Relaxed structures: TiSi

Films of TiSi with (010) faces were cut to different thicknesses. Each has the bulk's composition, and bare surfaces. The in-plane lattice was held at the bulk's, and all atoms relaxed.

The (010) surface of TiSi (Cmmm), 4.1 Å film, relaxed in LDA (VASP):
4
Lattice="3.5869 0 0 0 3.7658 0 0 0 15.0351" pbc="T T F"
Ti 1.793 0 6.49
Si 0 1.883 6.6
Si 1.793 1.883 8.436
Ti 0 0 8.546

The (010) surface of TiSi (Cmmm), 6.1 Å film, relaxed in LDA (VASP):
6
Lattice="3.5869 0 0 0 3.7658 0 0 0 17.0702" pbc="T T F"
Ti 1.793 0 6.5
Si 0 1.883 6.575
Ti 0 0 8.535
Si 1.793 1.883 8.535
Si 0 1.883 10.495
Ti 1.793 0 10.57

The (010) surface of TiSi (Cmmm), 8.1 Å film, relaxed in LDA (VASP):
8
Lattice="3.5869 0 0 0 3.7658 0 0 0 19.1052" pbc="T T F"
Ti 1.793 0 6.512
Si 0 1.883 6.603
Ti 0 0 8.529
Si 1.793 1.883 8.509
Ti 1.793 0 10.576
Si 0 1.883 10.596
Si 1.793 1.883 12.503
Ti 0 0 12.594

The (010) surface of TiSi (Cmmm), 10.2 Å film, relaxed in LDA (VASP):
10
Lattice="3.5869 0 0 0 3.7658 0 0 0 21.1403" pbc="T T F"
Ti 1.793 0 6.459
Si 0 1.883 6.554
Ti 0 0 8.5
Si 1.793 1.883 8.499
Ti 1.793 0 10.57
Si 0 1.883 10.57
Ti 0 0 12.641
Si 1.793 1.883 12.641
Si 0 1.883 14.587
Ti 1.793 0 14.681
